Hg2Ga2SSe3 (P3m1)

Hg2Ga2SSe3 was derived from In2Ga2SSe3 (P3m1; itself made from InSe by substitution) by replacing In by Hg.

How was it computed?
Structure relaxed by PBE+D3(BJ) in the program GPAW.

Computing times, on virtual CPUs of a shared server
Method | k-points | One run
PBE+D3(BJ) (GPAW) | 11×11×3 | 3.1 min on 2 CPUs
One run is the wall time to compute the 8-atom cell from scratch, at fixed geometry with those k-points, plus any analysis of its bands, orbitals and charges, which differs between methods.

A machine-learned potential finds that this structure, once disturbed, distorts and gains at least 104 meV per atom. The density of states is a broadened average over interpolated bands, and can be 20% or more from the value at the Fermi level itself. The formation energy's elemental references include the S8 molecule.

Where are the atoms?
The crystal is trigonal, P3m1 (No. 156), with a = 3.644 Å, c = 16.950 Å. Its sites are S 1b (1/3, 2/3, 0.8885); Ga 1a (0, 0, 0.6801), 1a (0, 0, 0.8252); Se 1a (0, 0, 0.4368), 1b (1/3, 2/3, 0.6066), 1a (0, 0, 0.0631); Hg 1b (1/3, 2/3, 0.1713), 1b (1/3, 2/3, 0.3284).

What does the calculation predict?
Method | Formation energy (eV/atom) | Volume per atom (Å³) | Density of states at E_F (states/eV per atom)
PBE+D3(BJ) | −0.165 | 24.37 | 0.59

It has no band gap in PBE+D3(BJ), and the states at the Fermi level are mainly Se p.